Relaxed structures: MnFeGaAs

Biaxial strain was applied to MnFeGaAs in the (010) plane. Positive strain is tensile. Indices refer to the conventional cell of the ordered crystal (P21). The atoms and the rest of the lattice relaxed, so that the only stress is the imposed one.

MnFeGaAs (P21), +0.75% biaxial strain in the (010) plane, spin-polarized, relaxed in PBEsol (VASP):
{"group": "P2_1", "cell": {"a": 4.679, "b": 4.605, "c": 4.724, "beta": 92.23}, "sites": [["As", "2a", 0.405, 0.1585, 0.1764], ["Fe", "2a", 0.3951, 0.636, 0.3498], ["Ga", "2a", 0.0894, 0.3446, 0.6421], ["Mn", "2a", 0.1228, 0.8609, 0.882]]}

MnFeGaAs (P21), +1.5% biaxial strain in the (010) plane, spin-polarized, relaxed in PBEsol (VASP):
{"group": "P2_1", "cell": {"a": 4.714, "b": 4.579, "c": 4.759, "beta": 92.23}, "sites": [["As", "2a", 0.4056, 0.1583, 0.1773], ["Fe", "2a", 0.3949, 0.6366, 0.3507], ["Ga", "2a", 0.0895, 0.3444, 0.6417], ["Mn", "2a", 0.1232, 0.8606, 0.884]]}

MnFeGaAs (P21), +2.25% biaxial strain in the (010) plane, spin-polarized, relaxed in PBEsol (VASP):
{"group": "P2_1", "cell": {"a": 4.749, "b": 4.554, "c": 4.794, "beta": 92.23}, "sites": [["As", "2a", 0.4061, 0.1582, 0.1784], ["Fe", "2a", 0.3946, 0.6373, 0.3518], ["Ga", "2a", 0.0896, 0.3442, 0.6416], ["Mn", "2a", 0.1236, 0.8603, 0.886]]}

MnFeGaAs (P21), +2.25% biaxial strain in the (010) plane, other dimensions held, spin-polarized, relaxed in PBEsol (VASP):
{"group": "P2_1", "cell": {"a": 4.749, "b": 4.632, "c": 4.794, "beta": 92.23}, "sites": [["As", "2a", 0.4058, 0.159, 0.1787], ["Fe", "2a", 0.3937, 0.6354, 0.3517], ["Ga", "2a", 0.0894, 0.3439, 0.6421], ["Mn", "2a", 0.1252, 0.8616, 0.8852]]}
